Relaxed structures: Sc2Te

Biaxial strain was applied to Sc2Te in the (001) plane. Positive strain is tensile. The atoms and the rest of the lattice relaxed, so that the only stress is the imposed one.

Sc2Te (I4/mmm), relaxed in LDA (VASP):
{"group": "I4/mmm", "cell": {"a": 4.014, "c": 15.813}, "sites": [["Sc", "4c", 0, 0.5, 0], ["Sc", "4e", 0, 0, 0.1799], ["Te", "4e", 0, 0, 0.3622]]}

Sc2Te (I4/mmm), relaxed in BEEF-vdW (VASP):
{"group": "I4/mmm", "cell": {"a": 4.13, "c": 16.123}, "sites": [["Sc", "4c", 0, 0.5, 0], ["Sc", "4e", 0, 0, 0.179], ["Te", "4e", 0, 0, 0.3618]]}

Sc2Te (I4/mmm), relaxed in r2SCAN+SOC (our DFT code):
{"group": "I4/mmm", "cell": {"a": 4.109, "c": 16.096}, "sites": [["Sc", "4c", 0, 0.5, 0], ["Sc", "4e", 0, 0, 0.1797], ["Te", "4e", 0, 0, 0.3621]]}

Sc2Te (I4/mmm), relaxed in HISS (our DFT code):
{"group": "I4/mmm", "cell": {"a": 4.09, "c": 16.068}, "sites": [["Sc", "4c", 0, 0.5, 0], ["Sc", "4e", 0, 0, 0.1803], ["Te", "4e", 0, 0, 0.3617]]}

Sc2Te (I4/mmm), -3% biaxial strain in the (001) plane, relaxed in r2SCAN (our DFT code):
{"group": "I4/mmm", "cell": {"a": 3.987, "c": 16.446}, "sites": [["Sc", "4c", 0, 0.5, 0], ["Sc", "4e", 0, 0, 0.1837], ["Te", "4e", 0, 0, 0.363]]}

Sc2Te (I4/mmm), -3% biaxial strain in the (001) plane, relaxed in PBEsol (our DFT code):
{"group": "I4/mmm", "cell": {"a": 3.938, "c": 16.278}, "sites": [["Sc", "4c", 0, 0.5, 0], ["Sc", "4e", 0, 0, 0.1838], ["Te", "4e", 0, 0, 0.3632]]}

Sc2Te (I4/mmm), -3% biaxial strain in the (001) plane, relaxed in BEEF-vdW (VASP):
{"group": "I4/mmm", "cell": {"a": 4.006, "c": 16.5}, "sites": [["Sc", "4c", 0, 0.5, 0], ["Sc", "4e", 0, 0, 0.1835], ["Te", "4e", 0, 0, 0.3628]]}

Sc2Te (I4/mmm), -3% biaxial strain in the (001) plane, relaxed in r2SCAN+SOC (our DFT code):
{"group": "I4/mmm", "cell": {"a": 3.985, "c": 16.454}, "sites": [["Sc", "4c", 0, 0.5, 0], ["Sc", "4e", 0, 0, 0.1837], ["Te", "4e", 0, 0, 0.363]]}

Sc2Te (I4/mmm), -3% biaxial strain in the (001) plane, relaxed in HSE06 (our DFT code):
{"group": "I4/mmm", "cell": {"a": 3.972, "c": 16.431}, "sites": [["Sc", "4c", 0, 0.5, 0], ["Sc", "4e", 0, 0, 0.1843], ["Te", "4e", 0, 0, 0.3629]]}

Sc2Te (I4/mmm), -3% biaxial strain in the (001) plane, relaxed in HISS (our DFT code):
{"group": "I4/mmm", "cell": {"a": 3.968, "c": 16.387}, "sites": [["Sc", "4c", 0, 0.5, 0], ["Sc", "4e", 0, 0, 0.184], ["Te", "4e", 0, 0, 0.3626]]}

Sc2Te (I4/mmm), -3% biaxial strain in the (001) plane, relaxed in LDA (CP2K):
{"group": "I4/mmm", "cell": {"a": 3.894, "c": 16.16}, "sites": [["Sc", "4c", 0, 0.5, 0], ["Sc", "4e", 0, 0, 0.184], ["Te", "4e", 0, 0, 0.363]]}

Sc2Te (I4/mmm), -1.5% biaxial strain in the (001) plane, relaxed in r2SCAN (our DFT code):
{"group": "I4/mmm", "cell": {"a": 4.049, "c": 16.265}, "sites": [["Sc", "4c", 0, 0.5, 0], ["Sc", "4e", 0, 0, 0.1816], ["Te", "4e", 0, 0, 0.3625]]}

Sc2Te (I4/mmm), -1.5% biaxial strain in the (001) plane, relaxed in PBEsol (our DFT code):
{"group": "I4/mmm", "cell": {"a": 3.999, "c": 16.102}, "sites": [["Sc", "4c", 0, 0.5, 0], ["Sc", "4e", 0, 0, 0.1817], ["Te", "4e", 0, 0, 0.3628]]}

Sc2Te (I4/mmm), -1.5% biaxial strain in the (001) plane, relaxed in BEEF-vdW (VASP):
{"group": "I4/mmm", "cell": {"a": 4.068, "c": 16.31}, "sites": [["Sc", "4c", 0, 0.5, 0], ["Sc", "4e", 0, 0, 0.1812], ["Te", "4e", 0, 0, 0.3623]]}

Sc2Te (I4/mmm), -1.5% biaxial strain in the (001) plane, relaxed in r2SCAN+SOC (our DFT code):
{"group": "I4/mmm", "cell": {"a": 4.047, "c": 16.274}, "sites": [["Sc", "4c", 0, 0.5, 0], ["Sc", "4e", 0, 0, 0.1817], ["Te", "4e", 0, 0, 0.3625]]}

Sc2Te (I4/mmm), -1.5% biaxial strain in the (001) plane, relaxed in HSE06 (our DFT code):
{"group": "I4/mmm", "cell": {"a": 4.033, "c": 16.263}, "sites": [["Sc", "4c", 0, 0.5, 0], ["Sc", "4e", 0, 0, 0.1824], ["Te", "4e", 0, 0, 0.3624]]}

Sc2Te (I4/mmm), -1.5% biaxial strain in the (001) plane, relaxed in HISS (our DFT code):
{"group": "I4/mmm", "cell": {"a": 4.029, "c": 16.228}, "sites": [["Sc", "4c", 0, 0.5, 0], ["Sc", "4e", 0, 0, 0.1822], ["Te", "4e", 0, 0, 0.3621]]}

Sc2Te (I4/mmm), -1.5% biaxial strain in the (001) plane, relaxed in LDA (CP2K):
{"group": "I4/mmm", "cell": {"a": 3.954, "c": 15.983}, "sites": [["Sc", "4c", 0, 0.5, 0], ["Sc", "4e", 0, 0, 0.1819], ["Te", "4e", 0, 0, 0.3625]]}

Sc2Te (I4/mmm), +1.5% biaxial strain in the (001) plane, relaxed in r2SCAN (our DFT code):
{"group": "I4/mmm", "cell": {"a": 4.172, "c": 15.9}, "sites": [["Sc", "4c", 0, 0.5, 0], ["Sc", "4e", 0, 0, 0.1776], ["Te", "4e", 0, 0, 0.3618]]}

Sc2Te (I4/mmm), +1.5% biaxial strain in the (001) plane, relaxed in PBEsol (our DFT code):
{"group": "I4/mmm", "cell": {"a": 4.121, "c": 15.741}, "sites": [["Sc", "4c", 0, 0.5, 0], ["Sc", "4e", 0, 0, 0.1775], ["Te", "4e", 0, 0, 0.362]]}

Sc2Te (I4/mmm), +1.5% biaxial strain in the (001) plane, relaxed in BEEF-vdW (VASP):
{"group": "I4/mmm", "cell": {"a": 4.192, "c": 15.926}, "sites": [["Sc", "4c", 0, 0.5, 0], ["Sc", "4e", 0, 0, 0.1766], ["Te", "4e", 0, 0, 0.3613]]}

Sc2Te (I4/mmm), +1.5% biaxial strain in the (001) plane, relaxed in r2SCAN+SOC (our DFT code):
{"group": "I4/mmm", "cell": {"a": 4.17, "c": 15.913}, "sites": [["Sc", "4c", 0, 0.5, 0], ["Sc", "4e", 0, 0, 0.1777], ["Te", "4e", 0, 0, 0.3618]]}

Sc2Te (I4/mmm), +1.5% biaxial strain in the (001) plane, relaxed in HSE06 (our DFT code):
{"group": "I4/mmm", "cell": {"a": 4.156, "c": 15.918}, "sites": [["Sc", "4c", 0, 0.5, 0], ["Sc", "4e", 0, 0, 0.1785], ["Te", "4e", 0, 0, 0.3618]]}

Sc2Te (I4/mmm), +1.5% biaxial strain in the (001) plane, relaxed in HISS (our DFT code):
{"group": "I4/mmm", "cell": {"a": 4.152, "c": 15.901}, "sites": [["Sc", "4c", 0, 0.5, 0], ["Sc", "4e", 0, 0, 0.1784], ["Te", "4e", 0, 0, 0.3613]]}

Sc2Te (I4/mmm), +1.5% biaxial strain in the (001) plane, relaxed in LDA (CP2K):
{"group": "I4/mmm", "cell": {"a": 4.074, "c": 15.628}, "sites": [["Sc", "4c", 0, 0.5, 0], ["Sc", "4e", 0, 0, 0.1778], ["Te", "4e", 0, 0, 0.3617]]}

Sc2Te (I4/mmm), +3% biaxial strain in the (001) plane, relaxed in r2SCAN (our DFT code):
{"group": "I4/mmm", "cell": {"a": 4.234, "c": 15.703}, "sites": [["Sc", "4c", 0, 0.5, 0], ["Sc", "4e", 0, 0, 0.1755], ["Te", "4e", 0, 0, 0.3615]]}

Sc2Te (I4/mmm), +3% biaxial strain in the (001) plane, relaxed in PBEsol (our DFT code):
{"group": "I4/mmm", "cell": {"a": 4.182, "c": 15.555}, "sites": [["Sc", "4c", 0, 0.5, 0], ["Sc", "4e", 0, 0, 0.1754], ["Te", "4e", 0, 0, 0.3617]]}

Sc2Te (I4/mmm), +3% biaxial strain in the (001) plane, relaxed in LDA (VASP):
{"group": "I4/mmm", "cell": {"a": 4.135, "c": 15.445}, "sites": [["Sc", "4c", 0, 0.5, 0], ["Sc", "4e", 0, 0, 0.1754], ["Te", "4e", 0, 0, 0.3614]]}

Sc2Te (I4/mmm), +3% biaxial strain in the (001) plane, relaxed in BEEF-vdW (VASP):
{"group": "I4/mmm", "cell": {"a": 4.254, "c": 15.725}, "sites": [["Sc", "4c", 0, 0.5, 0], ["Sc", "4e", 0, 0, 0.1741], ["Te", "4e", 0, 0, 0.3609]]}

Sc2Te (I4/mmm), +3% biaxial strain in the (001) plane, relaxed in r2SCAN+SOC (our DFT code):
{"group": "I4/mmm", "cell": {"a": 4.232, "c": 15.722}, "sites": [["Sc", "4c", 0, 0.5, 0], ["Sc", "4e", 0, 0, 0.1757], ["Te", "4e", 0, 0, 0.3615]]}

Sc2Te (I4/mmm), +3% biaxial strain in the (001) plane, relaxed in HSE06 (our DFT code):
{"group": "I4/mmm", "cell": {"a": 4.218, "c": 15.735}, "sites": [["Sc", "4c", 0, 0.5, 0], ["Sc", "4e", 0, 0, 0.1767], ["Te", "4e", 0, 0, 0.3617]]}

Sc2Te (I4/mmm), +3% biaxial strain in the (001) plane, relaxed in HISS (our DFT code):
{"group": "I4/mmm", "cell": {"a": 4.213, "c": 15.727}, "sites": [["Sc", "4c", 0, 0.5, 0], ["Sc", "4e", 0, 0, 0.1766], ["Te", "4e", 0, 0, 0.3612]]}

Sc2Te (I4/mmm), +3% biaxial strain in the (001) plane, other dimensions held, relaxed in r2SCAN (our DFT code):
{"group": "I4/mmm", "cell": {"a": 4.234, "c": 16.086}, "sites": [["Sc", "4c", 0, 0.5, 0], ["Sc", "4e", 0, 0, 0.1774], ["Te", "4e", 0, 0, 0.362]]}

Sc2Te (I4/mmm), +3% biaxial strain in the (001) plane, other dimensions held, relaxed in PBEsol (our DFT code):
{"group": "I4/mmm", "cell": {"a": 4.182, "c": 15.924}, "sites": [["Sc", "4c", 0, 0.5, 0], ["Sc", "4e", 0, 0, 0.1773], ["Te", "4e", 0, 0, 0.3623]]}

Sc2Te (I4/mmm), +3% biaxial strain in the (001) plane, other dimensions held, relaxed in BEEF-vdW (VASP):
{"group": "I4/mmm", "cell": {"a": 4.254, "c": 16.123}, "sites": [["Sc", "4c", 0, 0.5, 0], ["Sc", "4e", 0, 0, 0.1762], ["Te", "4e", 0, 0, 0.3615]]}

Sc2Te (I4/mmm), +3% biaxial strain in the (001) plane, other dimensions held, relaxed in r2SCAN+SOC (our DFT code):
{"group": "I4/mmm", "cell": {"a": 4.232, "c": 16.096}, "sites": [["Sc", "4c", 0, 0.5, 0], ["Sc", "4e", 0, 0, 0.1775], ["Te", "4e", 0, 0, 0.362]]}

Sc2Te (I4/mmm), +3% biaxial strain in the (001) plane, other dimensions held, relaxed in HSE06 (our DFT code):
{"group": "I4/mmm", "cell": {"a": 4.218, "c": 16.091}, "sites": [["Sc", "4c", 0, 0.5, 0], ["Sc", "4e", 0, 0, 0.1784], ["Te", "4e", 0, 0, 0.362]]}

Sc2Te (I4/mmm), +3% biaxial strain in the (001) plane, other dimensions held, relaxed in HISS (our DFT code):
{"group": "I4/mmm", "cell": {"a": 4.213, "c": 16.065}, "sites": [["Sc", "4c", 0, 0.5, 0], ["Sc", "4e", 0, 0, 0.1782], ["Te", "4e", 0, 0, 0.3614]]}

Sc2Te (I4/mmm), +3% biaxial strain in the (001) plane, other dimensions held, relaxed in LDA (CP2K):
{"group": "I4/mmm", "cell": {"a": 4.135, "c": 15.806}, "sites": [["Sc", "4c", 0, 0.5, 0], ["Sc", "4e", 0, 0, 0.1774], ["Te", "4e", 0, 0, 0.3619]]}
